Relaxed structures from a DFT study of interstitial W in CdS (P63mc)

They can include metastable forms and reference structures, such as a clean host or a free molecule. Learned potentials proposed many of the starting structures, and made any amorphous part.

A periodic cell (Cd48S48W, charge +4, atomic moments summing to 1.8 μB), relaxed in r2SCAN+rVV10:
97
Lattice="0 0 13.4722 12.4308 7.1769 0 0 14.3539 0" pbc="T T T"
W 12.4 7.187 0.881
S 0.02 2.103 2.289
S 10.665 6.181 2.283
S 1.784 13.338 2.349
S 4.162 2.441 2.507
S 2.061 5.967 2.474
S 6.209 6.052 2.467
S 4.068 9.592 2.482
S 8.245 9.606 2.497
S 10.323 13.137 2.475
S 6.152 13.198 2.475
S 8.312 16.749 2.481
S 12.402 16.755 2.507
Cd 4.158 4.832 3.348
Cd 8.217 12.009 3.343
Cd 6.226 15.583 3.347
Cd 8.032 4.672 3.433
Cd 2.022 8.35 3.356
Cd 6.156 8.438 3.357
Cd 4.204 11.917 3.392
Cd 12.413 12.078 3.363
Cd 10.363 15.517 3.362
Cd 2.206 1.282 3.504
Cd 10.233 8.503 3.476
Cd 0 11.841 3.53
S 4.12 4.776 5.864
S 8.284 4.825 5.892
S 2.007 8.398 5.872
S 6.206 8.414 5.87
S 10.349 8.381 5.942
S 12.399 11.915 5.851
S 4.052 12.009 5.876
S 8.252 11.954 5.858
S 6.161 15.588 5.863
S 10.362 15.588 5.874
S 2.042 1.213 5.975
S 12.404 19.167 5.996
Cd 2.051 5.995 6.644
Cd 6.191 13.186 6.633
Cd 10.317 13.182 6.629
Cd 6.159 6.02 6.67
Cd 4.103 9.57 6.652
Cd 8.258 16.736 6.659
Cd 4.126 2.42 6.793
Cd 10.33 6.001 6.811
Cd 8.258 9.593 6.771
Cd 12.409 9.577 6.823
Cd 2.032 13.195 6.849
Cd 12.405 16.756 6.812
S 2.059 6.035 9.174
S 6.135 6.006 9.195
S 4.131 9.553 9.181
S 6.237 13.184 9.169
S 10.304 13.227 9.163
S 8.235 16.72 9.187
S 4.066 2.385 9.331
S 8.311 9.563 9.309
S 12.405 16.829 9.346
S 10.297 5.987 9.359
S 12.398 9.613 9.363
S 2.063 13.175 9.392
Cd 8.159 4.745 9.924
Cd 4.215 11.937 9.916
Cd 12.388 12.087 9.916
Cd 4.084 4.813 10.036
Cd 2.061 8.398 10.035
Cd 6.19 8.386 10.03
Cd 8.285 11.989 10.026
Cd 6.178 15.551 10.043
Cd 10.317 15.587 10.044
Cd 10.357 8.371 10.144
Cd 12.394 19.208 10.143
Cd 2.007 1.21 10.162
S 7.972 4.631 12.474
S 4.411 11.815 12.468
S 12.414 12.329 12.463
S 3.981 4.73 12.582
S 6.308 8.313 12.576
S 2.056 8.548 12.58
S 8.416 11.932 12.571
S 6.059 15.482 12.586
S 10.33 15.748 12.587
S 1.782 1.065 12.85
S 10.561 8.269 12.817
S 12.423 19.502 12.853
Cd 9.867 5.803 13.3
Cd 12.34 10.1 13.292
Cd 6.018 5.949 13.413
Cd 2.095 6.178 13.426
Cd 4.244 9.472 13.433
Cd 2.541 12.946 13.403
Cd 6.369 13.116 13.425
Cd 10.31 13.374 13.427
Cd 8.124 16.641 13.433
Cd 4.039 2.366 13.468
Cd 8.316 9.566 13.452
Cd 12.42 16.868 13.467

A periodic cell (Cd48S48W, charge +2, atomic moments summing to 1.8 μB), relaxed in r2SCAN+rVV10:
97
Lattice="0 0 13.4722 12.4308 7.1769 0 0 14.3539 0" pbc="T T T"
Cd 10.245 13.366 -0.001
Cd 12.426 16.88 0.004
W 0.222 14.248 0.718
S 0.07 2.138 2.302
S 10.643 20.422 2.297
S 2.098 5.943 2.501
S 6.29 6.031 2.506
S 0.028 9.556 2.52
S 4.127 9.608 2.511
S 8.321 9.571 2.497
S 10.368 13.102 2.507
S 6.196 13.194 2.515
S 1.829 13.327 2.509
S 4.191 16.771 2.504
S 8.359 16.77 2.5
Cd 4.052 12.041 3.246
Cd 0.028 4.697 3.265
Cd 4.219 4.811 3.339
Cd 8.252 11.959 3.345
Cd 10.404 15.502 3.341
Cd 8.403 19.188 3.253
Cd 2.085 8.337 3.355
Cd 6.22 8.435 3.352
Cd 10.351 8.389 3.382
Cd 6.271 15.601 3.352
Cd 2.195 1.302 3.528
Cd 0.005 11.846 3.542
S 0.004 4.754 5.797
S 8.342 4.822 5.789
S 4.103 12.014 5.796
S 4.16 4.784 5.862
S 2.07 8.395 5.878
S 6.249 8.415 5.872
S 10.389 8.369 5.89
S 8.286 11.942 5.867
S 6.215 15.582 5.874
S 10.397 15.57 5.863
S 2.09 1.236 6.016
S 0.01 11.969 6.028
Cd 2.074 5.986 6.646
Cd 6.238 6 6.624
Cd 4.156 9.609 6.647
Cd 6.214 13.17 6.636
Cd 10.36 13.165 6.635
Cd 8.312 16.77 6.639
Cd 4.185 2.431 6.797
Cd 10.35 5.998 6.784
Cd 0.014 9.553 6.797
Cd 8.325 9.569 6.757
Cd 12.416 9.598 6.776
Cd 2.099 13.183 6.801
S 2.095 6.035 9.185
S 6.182 5.997 9.164
S 4.185 9.561 9.187
S 6.271 13.169 9.18
S 10.336 13.217 9.172
S 8.279 16.724 9.179
S 4.128 2.394 9.333
S 10.333 5.977 9.319
S 8.369 9.549 9.301
S 0.016 9.621 9.334
S 12.425 9.624 9.313
S 2.103 13.178 9.359
Cd 8.212 4.752 9.952
Cd 6.251 8.37 10.034
Cd 4.232 11.946 9.96
Cd 12.427 12.072 9.952
Cd 2.043 1.225 10.135
Cd 4.134 4.821 10.059
Cd 2.113 8.406 10.067
Cd 0.005 12.014 10.134
Cd 8.32 11.969 10.052
Cd 6.232 15.539 10.063
Cd 10.354 15.578 10.071
Cd 10.422 8.349 10.174
S 7.902 4.643 12.485
S 4.399 11.832 12.512
S 12.362 12.384 12.486
S 3.988 4.758 12.601
S 6.343 8.338 12.584
S 2.085 8.537 12.611
S 8.394 11.884 12.6
S 6.084 15.476 12.607
S 10.324 15.729 12.612
S 1.786 1.274 12.742
S 12.266 19.369 12.743
S 10.656 8.204 12.768
Cd 9.891 5.727 13.293
Cd 12.368 10.119 13.297
Cd 2.456 12.972 13.304
Cd 4.031 2.363 13.459
Cd 5.999 5.994 13.469
Cd 2.067 6.159 13.453
Cd 4.272 9.478 13.465
Cd 8.45 9.478 13.455
Cd 6.369 13.115 13.469
Cd 8.137 16.669 13.457

A periodic cell (Cd48S48W), relaxed in r2SCAN+rVV10:
97
Lattice="0 0 13.4722 12.4308 7.1769 0 0 14.3539 0" pbc="T T T"
Cd 2.076 5.982 0.049
Cd 6.196 5.999 0.049
Cd 6.215 13.171 0.035
Cd 10.337 13.162 0.037
Cd 8.286 16.733 0.037
Cd 4.125 9.559 0.052
Cd 4.064 2.357 0.157
Cd 8.352 9.534 0.159
Cd 12.422 16.827 0.152
S 0.005 2.331 2.053
S 10.405 6.012 2.055
S 2.007 13.201 2.067
W 12.415 7.181 2.31
S 2.057 5.965 2.58
S 6.236 5.99 2.58
S 4.127 9.607 2.58
S 10.376 13.136 2.569
S 6.184 13.16 2.566
S 8.302 16.771 2.57
S 3.961 2.289 2.693
S 8.475 9.469 2.696
S 12.423 16.961 2.687
Cd 0.001 4.628 3.269
Cd 4.161 4.736 3.339
Cd 8.415 4.863 3.277
Cd 2.013 8.392 3.338
Cd 6.251 8.429 3.337
Cd 8.268 11.916 3.326
Cd 4.005 12.053 3.28
Cd 6.184 15.595 3.331
Cd 10.41 15.559 3.335
Cd 1.9 1.113 3.907
Cd 10.527 8.283 3.933
Cd 12.413 19.32 3.908
S 8.32 4.808 5.841
S 12.425 11.911 5.836
S 4.098 11.982 5.841
S 4.178 4.826 5.883
S 2.077 8.316 5.881
S 6.15 8.387 5.881
S 8.241 12.001 5.877
S 10.338 15.495 5.881
S 6.265 15.561 5.88
S 2.163 1.252 6.366
S 10.251 8.431 6.391
S 12.422 19.025 6.369
Cd 2.07 5.93 6.718
Cd 6.247 6.013 6.723
Cd 4.086 9.584 6.722
Cd 10.347 13.107 6.717
Cd 6.175 13.185 6.726
Cd 8.325 16.762 6.723
Cd 4.334 2.504 6.793
Cd 8.078 9.684 6.797
Cd 12.424 16.522 6.798
Cd 10.299 5.947 6.891
Cd 12.427 9.632 6.89
Cd 2.118 13.122 6.886
S 4.272 2.473 9.308
S 2.105 5.984 9.262
S 6.188 6.017 9.266
S 0 9.414 9.311
S 4.122 9.533 9.264
S 8.141 9.65 9.313
S 6.231 13.188 9.267
S 10.318 13.161 9.26
S 8.298 16.713 9.267
S -0.001 2.465 9.406
S 10.295 5.947 9.405
S 2.125 13.116 9.405
Cd 10.257 8.436 9.875
Cd 2.165 15.6 9.883
Cd 12.428 19.03 9.882
Cd 8.176 4.727 10.107
Cd 4.239 11.897 10.108
Cd 12.428 12.085 10.103
Cd 4.147 4.822 10.199
Cd 2.095 8.344 10.201
Cd 6.173 8.366 10.207
Cd 8.276 11.995 10.201
Cd 6.239 15.542 10.203
Cd 10.333 15.527 10.196
S 2.158 1.248 12.414
S 10.257 8.436 12.408
S 12.419 19.04 12.421
S 8.201 4.746 12.624
S 4.203 11.919 12.626
S 12.423 12.049 12.622
S 4.134 4.757 12.729
S 2.034 8.389 12.728
S 6.235 8.396 12.734
S 8.279 11.93 12.728
S 6.178 15.571 12.73
S 10.382 15.568 12.724
Cd 10.358 6.001 12.98
Cd 12.427 9.552 12.977
Cd 2.042 13.169 12.992

A periodic cell (Cd48S48W, charge +1, atomic moments summing to 2.5 μB), relaxed in r2SCAN+rVV10:
97
Lattice="0 0 13.4722 12.4308 7.1769 0 0 14.3539 0" pbc="T T T"
Cd 6.234 5.933 0.032
Cd 2.06 5.98 0.003
Cd 2.107 13.163 0.001
Cd 10.369 20.289 0.038
Cd 0.02 2.388 0.062
Cd 4.15 9.569 0.071
S 6.128 13.223 2.425
S 10.483 13.225 2.429
S 4.129 2.419 2.509
S 2.069 5.991 2.535
S 0.055 9.593 2.506
S 2.106 13.169 2.535
S 8.301 16.69 2.528
S 6.254 5.966 2.564
S 4.208 9.542 2.604
S 12.407 9.547 2.598
S 8.31 9.673 2.564
S 10.352 20.314 2.57
Cd 8.307 12.146 3.049
Cd 4.147 4.803 3.338
Cd 0.031 11.973 3.337
Cd 0.02 4.774 3.372
Cd 2.09 8.376 3.368
Cd 6.312 8.355 3.364
Cd 10.314 8.352 3.357
Cd 4.157 11.95 3.362
Cd 2.09 15.555 3.367
Cd 6.188 15.571 3.365
Cd 10.421 15.576 3.361
Cd 8.298 19.067 3.37
S 8.292 13.167 5.432
S 1.964 1.229 5.904
S 4.062 4.882 5.872
S 2.191 8.406 5.907
S 4.211 11.935 5.906
S 12.368 11.936 5.915
S 0.096 12.05 5.871
S 6.047 15.81 5.885
S 10.529 15.821 5.881
S 8.284 19.095 5.899
S 6.441 8.285 5.959
S 10.151 8.276 5.957
Cd 8.292 11.007 6.394
Cd 6.192 5.853 6.75
Cd 1.989 6.025 6.743
Cd 4.314 9.522 6.739
Cd 12.272 9.518 6.743
Cd 2.164 13.202 6.741
Cd 6.053 13.446 6.711
Cd 10.526 13.455 6.706
Cd 8.284 16.691 6.68
Cd 10.388 20.192 6.733
Cd 3.943 2.538 6.757
Cd 0.208 9.706 6.76
W 8.298 8.652 7.432
S 6.217 13.14 9.216
S 10.36 13.146 9.213
S 8.293 16.7 9.219
S 4.11 2.386 9.272
S 6.217 5.907 9.289
S 2.058 5.973 9.271
S 4.185 9.539 9.266
S 12.406 9.537 9.27
S 0.049 9.56 9.278
S 2.094 13.149 9.27
S 10.361 20.261 9.275
S 8.301 9.477 9.615
Cd 6.204 15.551 10.045
Cd 4.108 4.761 10.13
Cd 2.104 8.36 10.118
Cd 0.034 11.939 10.12
Cd 4.149 11.934 10.09
Cd 12.423 11.94 10.08
Cd 8.29 12.032 10.124
Cd 2.058 15.535 10.118
Cd 10.38 15.553 10.052
Cd 8.29 19.062 10.127
Cd 6.109 8.239 10.23
Cd 10.488 8.23 10.234
S 2.069 1.198 12.647
S 0.029 4.745 12.608
S 2.109 8.372 12.648
S 4.142 11.924 12.616
S 0.027 11.98 12.648
S 8.3 11.995 12.65
S 6.222 15.587 12.579
S 10.395 15.581 12.582
S 4.143 4.798 12.655
S 10.378 8.348 12.739
S 6.222 8.35 12.735
S 8.302 19.114 12.653
Cd 4.149 2.397 13.448
Cd 0.038 9.581 13.442
Cd 6.178 13.204 13.373
Cd 10.425 13.192 13.375
Cd 8.297 9.59 13.464
Cd 8.312 16.711 13.468

A periodic cell (Cd48S48W, charge +3, atomic moments summing to 2.6 μB), relaxed in r2SCAN+rVV10:
97
Lattice="0 0 13.4722 12.4308 7.1769 0 0 14.3539 0" pbc="T T T"
W 12.421 7.206 0.857
S 10.591 6.151 2.348
S 12.422 9.325 2.347
S 1.825 13.325 2.347
S 4.169 2.439 2.506
S 2.08 5.952 2.486
S 6.255 6.054 2.489
S 4.076 9.612 2.488
S 8.252 9.619 2.509
S 10.34 13.13 2.491
S 6.165 13.225 2.486
S 12.424 16.744 2.506
S 8.34 16.791 2.487
Cd 4.199 4.828 3.345
Cd 8.272 4.807 3.327
Cd 4.135 11.988 3.32
Cd 12.427 11.99 3.32
Cd 10.375 15.519 3.349
Cd 6.255 15.621 3.345
Cd 2.042 8.341 3.351
Cd 6.165 8.452 3.351
Cd 8.22 12.012 3.351
Cd 2.178 1.293 3.473
Cd 10.238 8.469 3.478
Cd 12.421 19.038 3.479
S 8.327 4.842 5.836
S 12.419 11.928 5.831
S 4.081 12.023 5.831
S 4.142 4.788 5.866
S 2.034 8.407 5.871
S 6.225 8.425 5.87
S 8.269 11.964 5.87
S 6.189 15.6 5.865
S 10.379 15.588 5.869
S 2.056 1.222 5.956
S 10.355 8.396 5.96
S 12.422 19.175 5.961
Cd 2.065 6.001 6.642
Cd 6.206 6.018 6.642
Cd 4.126 9.599 6.64
Cd 6.202 13.196 6.637
Cd 10.344 13.183 6.639
Cd 8.285 16.771 6.643
Cd 4.14 2.425 6.779
Cd 10.354 6.009 6.803
Cd 8.275 9.6 6.785
Cd 12.421 9.59 6.804
Cd 2.057 13.193 6.808
Cd 12.423 16.772 6.787
S 2.085 6.04 9.177
S 6.171 6.013 9.178
S 4.157 9.567 9.176
S 6.252 13.188 9.175
S 10.336 13.223 9.175
S 8.262 16.741 9.178
S 4.09 2.393 9.32
S 10.334 5.997 9.347
S 8.337 9.569 9.324
S 12.426 9.617 9.348
S 2.084 13.177 9.35
S 12.425 16.836 9.326
Cd 8.201 4.769 9.939
Cd 4.218 11.948 9.938
Cd 12.424 12.078 9.941
Cd 4.123 4.821 10.037
Cd 2.081 8.411 10.032
Cd 6.213 8.39 10.036
Cd 8.303 11.998 10.035
Cd 6.206 15.562 10.04
Cd 10.34 15.592 10.04
Cd 2.034 1.205 10.163
Cd 10.391 8.377 10.163
Cd 12.425 19.21 10.167
S 7.998 4.651 12.485
S 4.414 11.828 12.485
S 12.422 12.311 12.486
S 4.017 4.754 12.583
S 6.322 8.331 12.582
S 2.068 8.537 12.579
S 8.41 11.929 12.582
S 6.087 15.499 12.585
S 10.341 15.718 12.586
S 1.837 1.098 12.812
S 10.574 8.266 12.816
S 12.423 19.428 12.814
Cd 9.937 5.756 13.335
Cd 12.407 10.075 13.324
Cd 2.488 12.961 13.328
Cd 6.051 5.973 13.44
Cd 2.107 6.169 13.436
Cd 4.248 9.479 13.439
Cd 6.372 13.136 13.437
Cd 10.312 13.35 13.444
Cd 8.155 16.655 13.44
Cd 4.055 2.38 13.462
Cd 8.356 9.554 13.466
Cd 12.423 16.867 13.461

A periodic cell (Cd48S48W, charge +4, atomic moments summing to 1.8 μB), relaxed in r2SCAN+rVV10:
97
Lattice="0 0 13.4722 12.4308 7.1769 0 0 14.3539 0" pbc="T T T"
Cd 12.313 9.524 0
Cd 8.274 16.874 0
W 8.215 7.21 0.947
S 6.512 6.126 2.267
S 8.325 9.259 2.251
S 10.063 6.156 2.378
S 0.019 2.432 2.511
S 4.152 2.402 2.485
S 2.042 6.056 2.481
S 4.11 9.595 2.511
S 6.139 13.149 2.486
S 10.345 13.15 2.484
S 2.009 13.191 2.481
S 8.26 16.729 2.511
S 12.368 16.779 2.49
Cd 2.079 1.213 3.368
Cd 3.859 4.67 3.439
Cd 2.017 8.438 3.379
Cd 0.028 11.944 3.368
Cd 4.058 11.987 3.378
Cd 12.428 11.999 3.366
Cd 8.242 12.219 3.419
Cd 6.195 15.534 3.377
Cd 10.334 15.538 3.366
Cd 6.098 8.47 3.453
Cd 10.498 8.466 3.521
Cd 8.288 18.984 3.535
S 2.013 1.225 5.881
S 4.13 4.827 5.898
S 2.058 8.413 5.886
S 6.215 8.373 5.919
S 4.098 11.945 5.886
S 8.239 11.934 5.884
S 12.391 11.949 5.879
S 6.207 15.588 5.886
S 10.292 15.578 5.879
S 12.337 19.186 5.857
S 8.244 4.808 5.996
S 10.316 8.395 5.984
Cd 4.106 2.388 6.68
Cd 2.003 6.016 6.682
Cd 2.032 13.175 6.662
Cd 6.15 13.191 6.67
Cd 10.333 13.18 6.669
Cd 12.385 16.76 6.659
Cd 6.177 6 6.819
Cd 10.314 6.008 6.819
Cd 4.122 9.576 6.774
Cd 8.255 9.584 6.829
Cd 12.409 9.592 6.806
Cd 8.255 16.751 6.821
S 4.079 2.366 9.206
S 1.974 6.006 9.207
S 2.069 13.167 9.192
S 6.14 13.229 9.197
S 10.34 13.217 9.197
S 12.416 16.734 9.19
S 4.169 9.551 9.313
S 12.343 9.559 9.342
S 6.148 5.984 9.367
S 10.334 5.994 9.359
S 8.248 9.617 9.376
S 8.252 16.826 9.356
Cd 4.002 4.749 9.929
Cd 0.03 11.938 9.941
Cd 8.234 12.095 9.925
Cd 2.043 8.386 10.039
Cd 4.119 11.974 10.036
Cd 2.02 1.183 10.051
Cd 12.361 11.982 10.06
Cd 6.164 15.594 10.067
Cd 10.345 15.585 10.051
Cd 8.25 4.852 10.155
Cd 6.213 8.366 10.161
Cd 10.29 8.369 10.16
S 3.822 4.628 12.487
S 0.258 11.808 12.488
S 8.26 12.322 12.48
S 1.912 1.122 12.596
S 2.165 8.304 12.586
S 4.259 11.916 12.582
S 12.261 11.899 12.605
S 6.187 15.732 12.61
S 10.343 15.722 12.596
S 8.296 5.123 12.839
S 10.085 8.209 12.834
S 6.403 8.262 12.845
Cd 5.78 5.754 13.221
Cd 8.259 10.053 13.192
Cd 1.871 5.946 13.428
Cd 0.104 9.461 13.442
Cd 2.22 13.114 13.43
Cd 6.149 13.354 13.435
Cd 10.374 13.351 13.432
Cd 3.979 16.633 13.432
Cd 10.808 20.095 13.434
Cd 4.172 9.554 13.468

A periodic cell (Cd24S24W, charge +4, atomic moments summing to 1.8 μB), relaxed in r2SCAN+rVV10:
49
Lattice="8.2872 0 -6.7361 -4.1436 7.1769 -6.7361 4.1436 7.1769 6.7361" pbc="T T T"
Cd 6.171 8.569 -10.056
Cd 4.002 4.833 -10.027
Cd 2.042 8.365 -9.968
S 6.284 8.514 -7.558
S 4.203 4.751 -7.485
S 2.13 8.266 -7.445
Cd 6.146 6.169 -6.848
Cd 6.164 13.069 -6.65
Cd 2.131 5.895 -6.607
Cd 0.093 9.43 -6.638
Cd 4.151 9.557 -6.647
Cd 8.039 2.309 -6.539
S 6.503 6.151 -4.354
S -2.44 6.266 -4.361
S 0.079 9.43 -4.162
S 4.069 2.421 -4.098
S 8.186 2.494 -4.097
S 4.204 9.464 -4.125
S 8.498 9.669 -4.137
S 6.089 13.183 -4.13
Cd -0.412 5.079 -3.968
S 2.062 5.765 -3.906
Cd 4.584 4.877 -3.64
Cd 8.461 4.886 -3.368
Cd 6.398 8.496 -3.365
Cd -0.048 11.805 -3.382
Cd 2.159 8.318 -3.235
Cd 4.186 11.809 -3.228
W 1.812 3.747 -2.322
S 3.814 4.5 -1.164
S 0.116 4.662 -1.05
S 1.967 1.543 -0.97
S 8.263 4.714 -0.872
S -0.066 11.994 -0.887
S 10.276 8.279 -0.809
S 6.163 8.41 -0.817
S 2.129 8.452 -0.718
S 4.077 12.087 -0.669
Cd 1.906 13.294 -0.161
Cd 2.153 6.096 0.024
Cd 6.468 6.118 0.018
Cd 8.269 9.529 0.059
Cd 0.055 9.664 0.084
Cd 4.179 9.668 0.067
S 6.221 5.688 2.462
S 2.223 6.053 2.49
S 4.483 9.751 2.761
Cd 6.412 7.937 3.316
Cd 2.235 8.413 3.43

A periodic cell (Cd48S48W, charge +2, atomic moments summing to 1.7 μB), relaxed in r2SCAN+rVV10:
97
Lattice="0 0 13.4722 12.4308 7.1769 0 0 14.3539 0" pbc="T T T"
Cd 8.23 16.728 0.043
Cd 4.102 9.532 0.05
Cd 8.447 9.754 0.075
Cd 10.589 20.387 0.07
W 7.147 6.521 0.388
S 0.039 2.424 2.435
S 2.098 6.004 2.464
S 6.354 6.065 2.507
S 0.021 9.584 2.508
S 2.115 13.135 2.513
S 6.229 13.178 2.517
S 10.365 13.22 2.514
S 4.176 16.76 2.463
S 8.292 16.817 2.548
S 10.434 6.036 2.585
S 4.207 9.545 2.554
S 8.371 9.633 2.589
Cd 0 4.794 3.285
Cd 4.122 4.773 3.301
Cd 2.081 8.392 3.338
Cd 2.076 15.55 3.263
Cd 10.454 8.435 3.411
Cd 0.061 11.96 3.39
Cd 4.179 11.957 3.371
Cd 8.317 12.041 3.404
Cd 6.239 15.556 3.352
Cd 10.375 15.597 3.369
Cd 6.307 8.507 3.486
Cd 8.445 19.146 3.491
S 2.013 1.179 5.797
S 4.158 4.796 5.826
S 12.398 11.964 5.809
S 2.091 8.415 5.857
S 10.367 8.399 5.93
S 4.145 11.957 5.895
S 8.261 11.981 5.924
S 6.234 15.569 5.868
S 10.344 15.584 5.894
S 12.409 19.131 5.91
S 8.285 4.815 5.986
S 6.233 8.359 5.983
Cd 2.041 6 6.555
Cd 4.091 16.705 6.556
Cd 0.013 2.432 6.722
Cd 0.008 9.556 6.72
Cd 2.063 13.158 6.673
Cd 6.185 13.192 6.725
Cd 10.354 13.183 6.673
Cd 6.191 5.963 6.796
Cd 10.389 6.019 6.764
Cd 4.148 9.582 6.753
Cd 8.31 9.602 6.762
Cd 8.279 16.747 6.767
S 1.942 6.041 9.086
S 4.108 16.617 9.09
S 2.043 13.115 9.207
S 10.314 13.168 9.207
S 12.415 16.731 9.25
S 0.025 2.418 9.252
S 10.339 6.008 9.307
S 4.152 9.556 9.296
S 8.296 9.56 9.306
S 6.181 13.166 9.255
S 8.266 16.774 9.306
S 6.093 5.922 9.375
Cd 3.906 4.659 9.727
Cd 8.261 4.817 10.025
Cd 6.226 8.358 10.014
Cd 8.259 11.982 10.045
Cd 2.058 8.369 10.053
Cd 10.406 8.41 10.11
Cd 4.118 11.972 10.069
Cd 12.383 11.994 10.057
Cd 2.059 15.492 10.053
Cd 10.349 15.535 10.055
Cd 6.184 15.557 10.052
Cd 12.412 19.118 10.058
S 3.14 4.208 12.168
S 2.107 8.299 12.598
S 10.349 8.373 12.64
S 4.173 11.87 12.608
S 8.174 12.028 12.583
S 12.134 11.963 12.577
S 1.923 15.296 12.578
S 6.165 15.618 12.597
S 10.292 15.625 12.599
S 12.424 19.012 12.589
S 8.369 4.927 12.721
S 6.381 8.377 12.724
Cd 5.08 5.337 12.875
Cd 0.021 2.406 13.365
Cd 1.738 5.954 13.445
Cd 3.955 16.476 13.442
Cd 0.007 9.467 13.457
Cd 2.062 12.947 13.47
Cd 6.135 13.216 13.468
Cd 10.171 13.26 13.468

A periodic cell (Cd24S24W, charge +2, atomic moments summing to 1.7 μB), relaxed in r2SCAN+rVV10:
49
Lattice="8.2872 0 -6.7361 -4.1436 7.1769 -6.7361 4.1436 7.1769 6.7361" pbc="T T T"
Cd 4.15 4.842 -10.096
Cd 2.106 8.316 -10.102
S 5.991 8.297 -7.708
S 4.093 4.769 -7.602
S 2 8.341 -7.574
Cd 7.898 9.731 -7.14
Cd 6.162 5.969 -6.76
Cd 4.026 9.582 -6.76
Cd 8.271 2.375 -6.704
Cd 2.041 5.962 -6.739
Cd -0.031 9.538 -6.725
S 8.049 9.621 -4.451
S 4.278 2.407 -4.269
S -2.1 5.943 -4.301
S 6.18 5.999 -4.252
S 8.256 2.394 -4.214
S 2.135 6.072 -4.182
S 4.058 9.648 -4.216
S -0.113 9.671 -4.169
S 6.224 13.13 -4.246
Cd 1.974 8.465 -3.616
Cd 0.021 4.93 -3.47
Cd -2.147 8.316 -3.493
Cd 4.156 4.751 -3.416
Cd 6.033 8.345 -3.422
Cd 4.137 12.028 -3.386
Cd 2.315 1.215 -3.302
Cd 8.129 4.716 -3.338
S -0.173 4.697 -0.967
S -0.064 12.087 -0.976
S 4.2 4.743 -0.876
S 6.193 8.386 -0.928
S 4.121 11.958 -0.87
S 2.043 1.196 -0.809
S 8.253 4.786 -0.847
S 10.343 8.391 -0.794
S 1.983 8.383 -0.576
Cd 2.001 5.639 -0.311
Cd 2.058 13.139 -0.08
Cd 6.216 6.039 -0.037
Cd 10.293 5.998 -0.024
Cd 4.218 9.615 0.018
Cd 8.237 9.574 -0.045
W 1.091 7.9 1.515
S 1.912 5.892 2.34
S 6.239 6.067 2.48
S 4.575 9.766 2.497
Cd 4.178 4.928 3.246
Cd 2.607 8.732 3.585

A periodic cell (Cd24S24W, charge +2, atomic moments summing to 1.7 μB), relaxed in r2SCAN+rVV10:
49
Lattice="8.2872 0 -6.7361 -4.1436 7.1769 -6.7361 4.1436 7.1769 6.7361" pbc="T T T"
W 4.186 6.601 -11.9
S 4.163 4.781 -7.541
S 2.003 8.349 -7.48
S 6.293 8.371 -7.529
Cd -1.652 6.12 -7.096
Cd 6.248 5.962 -6.772
Cd 2.108 5.952 -6.694
Cd 4.158 9.401 -6.721
Cd 8.304 9.639 -6.662
S -1.839 6.219 -4.487
S 6.053 13.401 -4.51
S 8.298 1.804 -4.292
S 4.129 2.51 -4.294
S 6.214 5.853 -4.252
S 1.995 6.01 -4.182
S 4.211 9.44 -4.209
S 8.237 9.496 -4.16
S 0.135 9.775 -4.091
Cd 2.096 1.288 -3.513
Cd 4.221 11.83 -3.533
Cd 0.024 4.687 -3.352
Cd 8.242 4.683 -3.439
Cd 4.072 4.84 -3.358
Cd 6.246 8.207 -3.33
Cd 2.099 8.378 -3.317
Cd -1.816 8.493 -3.261
Cd 8.298 11.837 -3.264
Cd 5.987 1.289 -3.208
Cd 0.099 12.127 -3.191
S 2.172 1.331 -0.974
S 10.328 8.41 -1.017
S 4.34 11.841 -1.011
S 8.13 4.576 -0.932
S -0.007 4.712 -0.829
S 4.115 4.818 -0.838
S 6.235 8.291 -0.814
S 2.011 8.359 -0.79
Cd 10.033 6.024 -0.381
S 0.05 12.193 -0.414
Cd 0 2.29 -0.111
Cd 4.141 9.49 -0.079
Cd 8.287 9.546 -0.071
Cd 2.04 5.952 0.005
Cd 4.154 2.495 0.113
Cd 6.173 5.931 0.05
S 4.1 9.545 2.448
S 2.077 5.815 2.574
S 6.309 6.007 2.595
Cd 2.051 8.284 3.19

A periodic cell (Cd24S24W, charge +4, net moment 2 μB), relaxed in HSE06:
49
Lattice="8.2872 0 -6.7361 -4.1436 7.1769 -6.7361 4.1436 7.1769 6.7361" pbc="T T T"
W 4.152 7.138 -12.65
S 1.925 8.271 -7.554
S 4.288 4.677 -7.518
S 6.235 8.54 -7.534
Cd 8.16 2.885 -6.888
Cd -1.563 5.746 -6.813
Cd 2.261 5.917 -6.732
Cd 6.166 6.163 -6.719
Cd 4.011 9.404 -6.723
Cd 4.184 2.293 -6.61
Cd -0.075 9.546 -6.609
Cd 8.341 9.631 -6.608
S 6.579 13.31 -4.481
S 8.294 2.06 -4.439
S -2.334 6.163 -4.414
S 6.153 5.92 -4.226
S 2.057 6.034 -4.239
S 4.222 9.479 -4.228
S 4.045 2.375 -4.1
S 8.336 9.481 -4.104
S 0.085 9.652 -4.101
Cd 8.211 4.744 -3.497
Cd 0.074 4.78 -3.472
Cd 3.983 11.782 -3.43
Cd 1.986 1.19 -3.26
Cd 6.092 1.259 -3.287
Cd 4.074 4.794 -3.331
Cd 6.26 8.277 -3.307
Cd 10.391 8.276 -3.284
Cd 2.13 8.378 -3.306
Cd -1.916 8.462 -3.269
Cd 8.336 11.798 -3.248
S 7.984 4.552 -0.983
S -0.034 5.111 -0.98
S 4.456 11.779 -0.973
S 3.979 4.706 -0.802
S 6.331 8.244 -0.786
S 2.102 8.493 -0.784
S 1.801 1.058 -0.593
S 10.558 8.202 -0.635
S 0.045 12.258 -0.601
Cd 9.896 5.703 -0.163
Cd 6.034 5.885 0.018
Cd 2.087 6.12 0.048
Cd 4.28 9.422 0.049
S 2.037 5.902 2.591
S 6.239 6.004 2.578
S 4.097 9.57 2.591
Cd 4.163 4.861 3.432
